Relaxed structures: LuNbO4

The amount of P in LuNbO4 was varied, by putting it in place of one O atom (4-fold site) in cells of 48, 24 and 12 atoms. In each cell the atoms and the lattice relaxed.

P substituting for O (4-fold site) in LuNbO4 (C2/c), 3.12% P, spin-polarized, relaxed in HSE06:
48
Lattice="-0.2804 -0.0043 -7.6142 -6.8348 5.4497 3.7377 6.9252 5.564 -3.7334" pbc="T T T"
O 2.346 5.801 -8.745
Lu 3.994 3.898 -8.585
P 5.462 6.041 -8.129
O 0.388 7.782 -7.029
Lu -1.069 1.527 -6.757
O 0.731 5.129 -6.848
Nb -1.015 6.638 -6.685
Lu 2.493 6.953 -6.67
O 3.868 5.072 -6.491
O 0.977 2.33 -6.341
O -1.313 3.288 -5.157
O 2.183 8.746 -5.104
O -0.853 5.897 -4.937
Lu 0.753 4.124 -4.8
Nb -2.776 4.336 -4.77
Nb 4.199 4.317 -4.767
O 6.26 5.931 -4.765
O -4.616 5.792 -4.606
O 2.318 5.921 -4.603
Nb 0.748 9.808 -4.628
O -4.157 3.141 -4.456
O 2.808 3.184 -4.438
O -0.666 8.637 -4.398
O -3.019 7.718 -3.261
O 0.597 2.377 -3.246
O 4.029 7.837 -3.168
O 4.332 5.141 -3.054
O -2.53 5.104 -3.044
Nb -4.456 6.608 -2.872
Nb 2.618 6.675 -2.877
Lu -0.909 6.916 -2.872
O -6.301 5.122 -2.653
O 0.646 5.139 -2.739
O 1.186 7.777 -2.496
Nb -0.842 1.587 -2.442
O -2.502 2.376 -2.33
O 2.233 3.169 -1.309
O -1.142 8.729 -1.347
O -4.16 5.872 -1.148
Lu -2.703 4.116 -0.952
Nb 0.905 4.42 -1.009
Lu 0.958 9.575 -0.9
O -0.545 3.15 -0.788
O -0.956 5.84 -0.809
O -5.694 4.976 0.787
Lu -4.239 6.827 0.89
O -2.645 5.133 1.095
O -2.202 7.755 1.23

P substituting for O (4-fold site) in LuNbO4 (C2/c), 3.12% P, spin-polarized, relaxed in PBEsol:
48
Lattice="-0.2864 0.0004 -7.6393 -6.7217 5.3574 3.7374 6.8567 5.5335 -3.7414" pbc="T T T"
O 2.31 5.758 -8.734
Lu 3.942 3.878 -8.6
P 5.316 6.069 -8.239
O 0.421 7.719 -7.054
Lu -1.016 1.532 -6.823
O 0.724 5.073 -6.849
Nb -0.971 6.541 -6.718
Lu 2.512 6.9 -6.697
O 3.886 5.039 -6.54
O 0.987 2.344 -6.359
O -2.422 7.677 -6.403
O -1.271 3.225 -5.204
O 2.172 8.667 -5.117
O -0.849 5.822 -4.933
Lu 0.766 4.078 -4.815
Nb -2.719 4.303 -4.797
Nb 4.177 4.311 -4.77
O -4.533 5.706 -4.655
O 6.102 5.802 -4.718
O 2.34 5.859 -4.654
Nb 0.763 9.785 -4.643
O -4.081 3.074 -4.466
O 2.795 3.134 -4.459
O -0.631 8.577 -4.398
O 0.589 2.387 -3.264
O -2.933 7.628 -3.286
O -2.5 5.04 -3.027
O 4.229 5.072 -3.006
Nb -4.355 6.488 -2.886
Nb 2.618 6.592 -2.889
Lu -0.852 6.855 -2.886
O 0.706 5.126 -2.779
O -6.2 5.063 -2.708
Nb -0.786 1.433 -2.497
O 1.21 7.758 -2.497
O -2.433 2.294 -2.318
O 2.226 3.113 -1.33
O -1.082 8.568 -1.348
O -4.149 5.75 -1.121
Lu -2.638 4.026 -0.971
Nb 0.905 4.39 -1.019
Lu 0.977 9.458 -0.898
O -0.509 3.076 -0.792
O -0.904 5.751 -0.847
O -2.837 2.244 0.542
O -5.762 5.043 0.835
Lu -4.148 6.764 0.882
O -2.582 5.066 1.06

P substituting for O (4-fold site) in LuNbO4 (C2/c), 3.12% P, spin-polarized, relaxed in r2SCAN:
48
Lattice="-0.266 -0.0036 -7.6047 -6.8461 5.4286 3.746 6.9437 5.5521 -3.7431" pbc="T T T"
O 2.38 5.792 -8.731
Lu 4.014 3.897 -8.582
P 5.486 6.028 -8.163
O 0.421 7.78 -7.018
Lu -1.052 1.524 -6.762
O 0.765 5.124 -6.831
Nb -0.999 6.636 -6.674
Lu 2.511 6.932 -6.665
O 3.889 5.061 -6.499
O 0.98 2.343 -6.339
O -1.287 3.271 -5.157
O 2.214 8.709 -5.098
O -0.839 5.878 -4.924
Lu 0.767 4.115 -4.792
Nb -2.765 4.312 -4.761
Nb 4.222 4.294 -4.767
O 6.26 5.889 -4.762
O -4.617 5.774 -4.594
O 2.327 5.905 -4.609
Nb 0.763 9.772 -4.621
O -4.16 3.112 -4.446
O 2.811 3.159 -4.446
O -0.666 8.597 -4.401
O 0.612 2.382 -3.244
O -2.995 7.708 -3.247
O -2.514 5.09 -3.025
O 4.341 5.123 -3.048
Nb -4.447 6.6 -2.857
Nb 2.631 6.673 -2.879
Lu -0.899 6.893 -2.865
O 0.656 5.133 -2.74
O -6.307 5.102 -2.644
Nb -0.833 1.553 -2.459
O 1.186 7.782 -2.501
O -2.498 2.362 -2.332
O 2.252 3.144 -1.308
O -1.122 8.674 -1.339
O -4.166 5.841 -1.129
Nb 0.91 4.399 -1.003
Lu -2.693 4.099 -0.95
Lu 0.965 9.548 -0.896
O -0.548 3.134 -0.777
O -0.957 5.822 -0.808
O -2.884 2.281 0.567
O -5.721 4.983 0.813
Lu -4.244 6.808 0.899
O -2.659 5.117 1.092
O -2.217 7.748 1.226

P substituting for O (4-fold site) in LuNbO4 (C2/c), 6.25% P, spin-polarized, relaxed in HSE06:
24
Lattice="-0.1698 -5.6348 3.909 0.4638 5.514 3.7167 -7.231 -0.4056 -0.0745" pbc="T T T"
O -2.789 -0.73 0.713
Nb -4.175 0.92 0.917
O -6.581 -0.772 1.142
O -4.86 -2.687 2.484
O -4.388 0.006 2.615
Lu -6.018 3.731 2.737
Lu -2.848 -1.782 2.847
Nb -6.304 -1.6 2.778
O -0.536 -2.428 3.024
O -3.871 2.777 3.048
P -1.369 0.486 3.071
O -6.138 1.981 4.275
O -2.918 -3.599 4.412
O -6.191 -0.746 4.501
Lu -4.061 1.096 4.622
Lu -0.658 -3.973 4.766
O -3.161 -0.909 4.921
Nb -0.26 1.321 5.047
O -5.862 -3.599 5.06
O -2.034 2.006 5.147
O -1.034 -2.229 6.232
Nb -2.747 -1.589 6.619
O -0.22 0.365 6.652
O -4.391 0.003 6.892

P substituting for O (4-fold site) in LuNbO4 (C2/c), 6.25% P, spin-polarized, relaxed in PBEsol:
24
Lattice="-0.1403 -5.5817 3.9136 0.4252 5.436 3.6855 -7.1611 -0.3603 -0.0664" pbc="T T T"
O -2.764 -0.713 0.753
Nb -4.151 0.934 0.932
O -6.511 -0.689 1.137
O -0.846 3.349 2.3
O -4.821 -2.654 2.488
O -4.392 -0.003 2.636
Lu -5.952 3.732 2.723
Lu -2.812 -1.771 2.841
Nb -6.231 -1.501 2.802
O -0.535 -2.446 2.991
O -3.838 2.704 2.988
P -1.347 0.471 3.067
O -6.08 2.015 4.229
O -2.859 -3.544 4.381
O -6.077 -0.672 4.552
Lu -4.061 1.073 4.61
Lu -0.645 -3.945 4.763
O -3.113 -0.895 4.894
O -5.801 -3.507 5.041
Nb -0.257 1.316 5.058
O -2.065 1.965 5.096
Nb -2.692 -1.575 6.601
O -0.288 0.301 6.645
O -4.373 -0.017 6.866

P substituting for O (4-fold site) in LuNbO4 (C2/c), 6.25% P, spin-polarized, relaxed in r2SCAN:
24
Lattice="-0.1405 -5.6035 3.8991 0.4191 5.4904 3.719 -7.2135 -0.3564 -0.0601" pbc="T T T"
O -2.788 -0.71 0.73
Nb -4.198 0.948 0.923
O -6.538 -0.698 1.145
O -4.839 -2.654 2.497
O -4.395 0.027 2.635
Lu -2.83 -1.76 2.847
Nb -6.264 -1.527 2.801
Lu -6.008 3.776 2.75
O -0.534 -2.422 3.013
O -3.883 2.764 3.042
P -1.355 0.484 3.069
O -6.142 2.045 4.278
O -2.89 -3.552 4.399
O -6.142 -0.671 4.541
Lu -4.103 1.105 4.639
Lu -0.647 -3.953 4.754
O -3.154 -0.878 4.914
O -5.845 -3.513 5.052
Nb -0.292 1.341 5.058
O -2.084 2.014 5.145
O -1.006 -2.219 6.218
Nb -2.717 -1.564 6.613
O -0.278 0.347 6.657
O -4.427 0.034 6.876

P substituting for O (4-fold site) in LuNbO4 (C2/c), 12.5% P, spin-polarized, relaxed in HSE06:
12
Lattice="3.5487 0.5171 -3.807 -3.8262 -0.1877 -3.8694 -3.1396 5.3725 -0.2821" pbc="T T T"
Lu -0.634 1.908 -6.884
O -3.02 5.161 -6.69
O -1.017 3.633 -5.431
Nb -2.747 4.213 -5.101
O -4.106 2.902 -4.819
P -1.625 0.666 -4.659
O -2.513 5.072 -3.449
O 0.94 2.636 -3.302
Nb -0.389 1.445 -2.62
O -2.145 2.268 -2.632
O -0.689 0.423 -1.066
Lu -2.558 3.886 -1.099

P substituting for O (4-fold site) in LuNbO4 (C2/c), 12.5% P, spin-polarized, relaxed in PBEsol:
12
Lattice="3.555 0.5627 -3.7715 -3.7866 -0.225 -3.7925 -3.0567 5.3009 -0.2711" pbc="T T T"
Lu -0.551 1.904 -6.771
O -2.901 5.114 -6.609
O -0.907 3.611 -5.346
Nb -2.675 4.125 -5.023
O -4.076 2.829 -4.745
P -1.593 0.651 -4.586
O -2.405 4.97 -3.336
O 1.009 2.676 -3.241
O -2.092 2.249 -2.661
Nb -0.312 1.435 -2.564
Lu -2.492 3.854 -1.104
O -0.734 0.414 -1.026

P substituting for O (4-fold site) in LuNbO4 (C2/c), 12.5% P, spin-polarized, relaxed in r2SCAN:
12
Lattice="3.553 0.5023 -3.7958 -3.812 -0.2119 -3.8445 -3.1275 5.3645 -0.2467" pbc="T T T"
Lu -0.613 1.869 -6.841
O -2.985 5.125 -6.639
O -0.982 3.597 -5.389
Nb -2.716 4.18 -5.033
O -4.099 2.868 -4.783
P -1.616 0.638 -4.629
O -2.484 5.029 -3.357
O 0.964 2.626 -3.295
Nb -0.377 1.435 -2.599
O -2.144 2.27 -2.633
Lu -2.544 3.883 -1.083
O -0.722 0.409 -1.04
